Relaxed structures: Ge2STe

Films of Ge2STe with (010) faces were cut to different thicknesses. Each has the bulk's composition, and bare surfaces. Indices refer to the conventional cell of the ordered crystal (Cm). On the hexagonal axes of the simpler crystal in which S and Te aren't told apart, (010) is of the type {11-20}. The in-plane lattice was held at the bulk's, and all atoms relaxed.

The (010) surface of Ge2STe (Cm), 13.9 Å film, relaxed in PBEsol (GPAW):
28
Lattice="6.7983 0.0018 0 -2.3586 6.6959 0 0 0 24.9282" pbc="T T F"
Te 3.272 5.216 6.373
S 1.012 1.978 6.706
Ge -0.839 3.414 6.661
Ge 0.97 6.589 6.681
Ge 0.103 0.102 8.275
Ge 2.119 3.452 8.313
Te 4.45 1.808 8.435
S -0.112 5.152 8.367
S 0.996 1.977 10.538
Ge -0.914 3.326 10.545
Te 3.289 5.229 10.484
Ge 0.967 6.566 10.557
Ge 0.166 0.108 12.464
Te 4.42 1.794 12.464
Ge 2.058 3.368 12.464
S -0.129 5.175 12.464
S 0.996 1.977 14.391
Ge -0.914 3.326 14.384
Te 3.289 5.229 14.444
Ge 0.967 6.566 14.371
Te 4.45 1.808 16.493
Ge 2.119 3.452 16.616
S -0.112 5.152 16.561
Ge 0.103 0.102 16.653
S 1.012 1.978 18.222
Ge 0.97 6.589 18.247
Ge -0.839 3.414 18.267
Te 3.272 5.216 18.555

The (010) surface of Ge2STe (Cm), 17.9 Å film, relaxed in PBEsol (GPAW):
36
Lattice="6.7983 0.0018 0 -2.3586 6.6959 0 0 0 28.9043" pbc="T T F"
Te 3.283 5.22 6.354
S 1.03 1.976 6.687
Ge -0.83 3.436 6.658
Ge 0.978 6.607 6.672
Ge 0.121 0.108 8.242
Ge 2.132 3.452 8.282
S -0.099 5.178 8.349
Te 4.468 1.828 8.424
S 1.009 1.953 10.531
Te 3.29 5.224 10.479
Ge -0.934 3.319 10.565
Ge 0.947 6.585 10.592
Ge 0.171 0.077 12.411
Ge 2.059 3.344 12.39
S -0.133 5.205 12.432
Te 4.427 1.809 12.463
S 0.999 1.97 14.452
Ge -0.953 3.325 14.452
Te 3.282 5.21 14.452
Ge 0.923 6.547 14.452
Te 4.427 1.809 16.442
Ge 0.171 0.077 16.493
Ge 2.059 3.344 16.514
S -0.133 5.205 16.473
Ge -0.934 3.319 18.34
Ge 0.947 6.585 18.313
S 1.009 1.953 18.373
Te 3.29 5.224 18.426
Te 4.468 1.828 20.48
Ge 2.132 3.452 20.622
S -0.099 5.178 20.555
Ge 0.121 0.108 20.662
S 1.03 1.976 22.217
Ge -0.83 3.436 22.246
Ge 0.978 6.607 22.232
Te 3.283 5.22 22.55
